Relaxed structures: Au3Ag7Ga

In Au3Ag7Ga, one Ag atom in 21 (next to 7 Ag, 2 Au and 2 Ga) was replaced by Ni or Cd. All runs used one cell of 33 atoms, in which the atoms and the lattice relaxed.

Au3Ag7Ga (P3), relaxed in r2SCAN:
{"group": "P3", "cell": {"a": 5.746, "c": 6.974}, "sites": [["Ag", "1a", 0, 0, 0.9985], ["Ag", "3d", 0.3371, 0.1683, 0.3365], ["Ag", "3d", 0.5004, 0.0012, 0.0029], ["Au", "3d", 0.1662, 0.8326, 0.6669], ["Ga", "1b", "1/3", "2/3", 0.3547]]}

Au3Ag7Ga (P3), relaxed in PBEsol:
{"group": "P3", "cell": {"a": 5.682, "c": 6.897}, "sites": [["Ag", "1a", 0, 0, 0.0002], ["Ag", "3d", 0.3371, 0.1683, 0.3375], ["Ag", "3d", 0.5005, 0.0013, 0.0027], ["Au", "3d", 0.1666, 0.8327, 0.6673], ["Ga", "1b", "1/3", "2/3", 0.3493]]}

Au3Ag7Ga (P3), relaxed in HSE06:
{"group": "P3", "cell": {"a": 5.782, "c": 7.017}, "sites": [["Ag", "1a", 0, 0, 0.0029], ["Ag", "3d", 0.3366, 0.1685, 0.6632], ["Ag", "3d", 0.5, 0.4997, 0.9973], ["Au", "3d", 0.1664, 0.3336, 0.3333], ["Ga", "1b", "1/3", "2/3", 0.6436]]}

Au3Ag7Ga (P3), relaxed in HSE12s:
{"group": "P3", "cell": {"a": 5.794, "c": 7.034}, "sites": [["Ag", "1a", 0, 0, 0.9966], ["Ag", "3d", 0.3364, 0.168, 0.3366], ["Ag", "3d", 0.4999, 0.0001, 0.0027], ["Au", "3d", 0.1664, 0.8329, 0.6665], ["Ga", "1b", "1/3", "2/3", 0.3579]]}

Ni substituting for Ag (next to 7 Ag, 2 Au and 2 Ga) in Au3Ag7Ga (P3), 1 in 21, relaxed in r2SCAN:
33
Lattice="5.6943 0.0044 6.9305 -2.8979 4.9597 6.9751 -2.8853 -4.9291 6.9586" pbc="T T T"
Au -1.496 -0.835 4.61
Au -0.024 1.645 4.637
Au 1.357 -0.871 4.659
Ag -1.463 -2.474 6.956
Ag -2.89 0.023 6.993
Ag -0.04 -0.008 6.955
Ag 2.831 0.001 6.957
Ag -1.454 2.485 6.985
Ag 1.411 2.467 6.968
Ag -1.375 -4.105 9.339
Ag -0.017 -1.719 9.325
Ag 1.418 0.841 9.29
Ag 4.243 0.833 9.268
Ag -1.473 0.856 9.298
Ag -2.908 3.292 9.302
Ga 2.717 -1.797 9.372
Ga -2.889 -1.635 9.441
Ga 0.058 3.472 9.399
Au 2.724 -3.282 11.529
Au 1.337 4.228 11.544
Au -4.321 -0.77 11.637
Au -1.478 -0.79 11.605
Au 1.365 -0.76 11.612
Au -0.047 1.707 11.571
Ag 1.365 -2.449 13.92
Ag -5.776 0.038 13.923
Ag -0.078 0.044 13.941
Ag 1.397 2.504 13.881
Ag -2.894 0.039 14
Ag -1.491 2.464 13.991
Ni -1.458 0.835 16.223
Ag 1.357 0.859 16.245
Ag -0.056 -1.61 16.262

Ni substituting for Ag (next to 7 Ag, 2 Au and 2 Ga) in Au3Ag7Ga (P3), 1 in 21, relaxed in PBEsol:
33
Lattice="5.6226 0.014 6.8558 -2.8616 4.9084 6.907 -2.8592 -4.8763 6.8852" pbc="T T T"
Au -1.477 -0.819 4.574
Au 1.344 -0.844 4.613
Au -0.026 1.638 4.594
Ag -2.853 -4.867 6.882
Ag -1.451 -2.445 6.887
Ag -2.86 0.026 6.922
Ag -0.041 -0.004 6.899
Ag 2.795 0.009 6.887
Ag 1.393 2.447 6.897
Ag -1.438 2.462 6.917
Ag -1.366 -4.061 9.242
Ag -0.013 -1.697 9.237
Ga 2.704 -1.743 9.238
Ag -1.459 0.846 9.211
Ag 1.399 0.838 9.206
Ag 4.194 0.835 9.177
Ag -2.873 3.26 9.219
Ga -2.858 -1.617 9.299
Ga 0.041 3.409 9.27
Au 2.686 -3.232 11.404
Au 1.313 4.186 11.424
Au -4.289 -0.766 11.516
Au -1.474 -0.78 11.486
Au 1.341 -0.751 11.495
Au -0.057 1.692 11.462
Ag 1.374 2.487 13.74
Ag 1.338 -2.415 13.771
Ag -2.87 0.045 13.844
Ag -0.083 0.049 13.805
Ag -1.481 2.445 13.84
Ag -0.069 -1.588 16.096
Ni -1.452 0.833 16.059
Ag 1.334 0.861 16.083

Ni substituting for Ag (next to 7 Ag, 2 Au and 2 Ga) in Au3Ag7Ga (P3), 1 in 21, relaxed in HSE06:
33
Lattice="5.7387 -0.0092 6.9835 -2.9149 4.9794 7.0141 -2.8901 -4.9552 7.0071" pbc="T T T"
Au -1.498 -0.843 4.638
Au 1.381 -0.878 4.685
Au -0.022 1.648 4.665
Ag -1.464 -2.488 7
Ag -2.902 0.016 7.034
Ag -0.032 -0.014 6.988
Ag 2.855 -0.01 7.002
Ag -1.459 2.493 7.024
Ag 1.419 2.475 7.016
Ag 4.277 0.818 9.337
Ag -1.381 -4.126 9.403
Ag -0.012 -1.727 9.385
Ag 1.432 0.831 9.353
Ag -1.469 0.856 9.359
Ag -2.918 3.306 9.362
Ga 2.73 -1.843 9.455
Ga -2.896 -1.647 9.513
Ga 0.077 3.508 9.476
Au 2.765 -3.318 11.62
Au -0.031 1.703 11.646
Au 1.367 4.224 11.632
Au -4.333 -0.78 11.708
Au -1.472 -0.801 11.681
Au 1.389 -0.785 11.684
Ag 1.394 -2.473 14.017
Ag -5.798 0.031 14.007
Ag -0.06 0.03 14.022
Ag 1.409 2.502 13.985
Ag -2.898 0.025 14.09
Ag -1.485 2.466 14.075
Ni -1.452 0.821 16.33
Ag -0.036 -1.631 16.375
Ag 1.382 0.842 16.358

Cd substituting for Ag (next to 7 Ag, 2 Au and 2 Ga) in Au3Ag7Ga (P3), 1 in 21, relaxed in r2SCAN:
33
Lattice="5.7659 -0.0007 6.981 -2.869 4.9826 6.9691 -2.8779 -4.9995 6.9774" pbc="T T T"
Au -1.424 -0.822 4.661
Au 1.452 -0.833 4.651
Au 0.01 1.664 4.654
Ag -1.433 -2.498 6.998
Ag 1.438 -2.5 6.993
Ag -2.874 -0.003 6.988
Ag 0.012 -0.003 6.968
Ag 2.888 0.001 6.999
Ag -1.438 2.484 6.992
Ag 1.454 2.487 6.991
Ag -1.434 -4.161 9.318
Ag 0.001 -1.676 9.323
Ag -1.459 0.816 9.323
Ag 1.467 0.836 9.326
Ag 4.323 0.858 9.326
Ag -2.87 3.3 9.316
Ga -2.874 -1.673 9.449
Ga -0.039 3.235 9.445
Ga 2.94 -1.586 9.455
Au 2.914 -3.32 11.632
Au -4.312 -0.856 11.621
Au -1.434 -0.846 11.631
Au 1.455 -0.847 11.628
Au 0.009 1.638 11.637
Au 1.451 4.126 11.624
Ag 0.011 -0.016 13.944
Ag 1.447 -2.511 13.965
Ag -2.872 -0.008 13.96
Ag 1.459 2.479 13.973
Ag 0.01 -1.701 16.292
Cd -1.46 0.84 16.343
Ag 1.477 0.828 16.295
Ag 0.017 -0.017 20.907

Cd substituting for Ag (next to 7 Ag, 2 Au and 2 Ga) in Au3Ag7Ga (P3), 1 in 21, relaxed in PBEsol:
33
Lattice="5.7046 0.0011 6.8988 -2.8352 4.9301 6.8856 -2.8467 -4.9478 6.8935" pbc="T T T"
Au -1.41 -0.816 4.607
Au 1.441 -0.823 4.596
Au 0.014 1.648 4.6
Ag -1.414 -2.473 6.915
Ag 1.424 -2.471 6.911
Ag -2.843 -0.003 6.904
Ag 0.012 -0.002 6.896
Ag 2.858 0.007 6.912
Ag 5.703 0.001 6.895
Ag -1.424 2.456 6.904
Ag 1.439 2.462 6.908
Ag -1.417 -4.117 9.212
Ag 0.004 -1.658 9.219
Ag -1.442 0.807 9.218
Ag 1.453 0.827 9.221
Ag 4.276 0.851 9.224
Ag -2.834 3.263 9.212
Ga -2.843 -1.655 9.296
Ga 2.912 -1.567 9.303
Ga -0.035 3.198 9.293
Au 2.884 -3.286 11.5
Au -4.261 -0.848 11.482
Au -1.417 -0.839 11.495
Au 1.444 -0.84 11.491
Au 0.011 1.624 11.5
Au 1.44 4.082 11.492
Ag 1.433 -2.483 13.801
Ag -2.839 -0.01 13.794
Ag 0.013 -0.015 13.789
Ag 1.445 2.454 13.808
Ag 0.009 -1.683 16.105
Ag 1.462 0.823 16.11
Cd -1.444 0.832 16.151

Cd substituting for Ag (next to 7 Ag, 2 Au and 2 Ga) in Au3Ag7Ga (P3), 1 in 21, relaxed in HSE06:
33
Lattice="5.7978 0.0005 7.0243 -2.889 5.0141 7.0166 -2.8966 -5.0263 7.0221" pbc="T T T"
Au -1.435 -0.826 4.69
Au 1.458 -0.837 4.68
Au 0.007 1.676 4.683
Ag -1.447 -2.509 7.044
Ag 1.449 -2.511 7.038
Ag -2.892 -0.005 7.034
Ag 0.009 -0.001 7.003
Ag 2.903 -0.003 7.045
Ag -1.444 2.504 7.04
Ag 1.456 2.505 7.037
Ag -1.446 -4.185 9.382
Ag -0.002 -1.681 9.386
Ag -1.468 0.822 9.385
Ag 1.469 0.842 9.388
Ag 4.348 0.864 9.387
Ag -2.892 3.325 9.38
Ga -2.894 -1.68 9.519
Ga 2.952 -1.593 9.524
Ga -0.044 3.258 9.516
Au 2.927 -3.335 11.702
Au -4.34 -0.857 11.696
Au -1.447 -0.847 11.705
Au 1.46 -0.848 11.701
Au 0.004 1.652 11.71
Au 1.452 4.156 11.697
Ag 0.008 -0.013 14.023
Ag 1.455 -2.52 14.054
Ag -2.893 -0.009 14.051
Ag 1.46 2.499 14.061
Ag 0.005 -1.704 16.399
Cd -1.47 0.848 16.448
Ag 1.478 0.835 16.402
Ag 0.011 -0.011 21.032

Cd substituting for Ag (next to 7 Ag, 2 Au and 2 Ga) in Au3Ag7Ga (P3), 1 in 21, relaxed in HSE12s:
33
Lattice="5.8086 -0.001 7.0414 -2.8984 5.0241 7.0359 -2.9023 -5.0328 7.0406" pbc="T T T"
Au -1.439 -0.827 4.702
Au 1.459 -0.84 4.692
Au 0.004 1.679 4.695
Ag 0.008 -0.001 7.018
Ag -1.453 -2.512 7.062
Ag 1.453 -2.514 7.055
Ag -2.899 -0.005 7.053
Ag 2.908 -0.005 7.063
Ag -1.448 2.51 7.059
Ag 1.456 2.51 7.055
Ag -1.45 -4.191 9.407
Ag -0.003 -1.683 9.411
Ag -1.471 0.824 9.409
Ag 1.469 0.844 9.412
Ag 4.355 0.863 9.41
Ag -2.902 3.333 9.405
Ga -2.901 -1.681 9.554
Ga 2.954 -1.598 9.558
Ga -0.046 3.268 9.551
Au 2.929 -3.341 11.73
Au -4.35 -0.855 11.727
Au -1.452 -0.847 11.734
Au 1.461 -0.848 11.731
Au 0.001 1.656 11.739
Au 1.45 4.166 11.726
Ag 1.457 -2.523 14.09
Ag -2.901 -0.007 14.088
Ag 0.006 -0.012 14.056
Ag 1.459 2.505 14.097
Ag 0.004 -1.705 16.442
Ag 1.478 0.836 16.444
Cd -1.474 0.85 16.489
Ag 0.007 -0.009 21.083
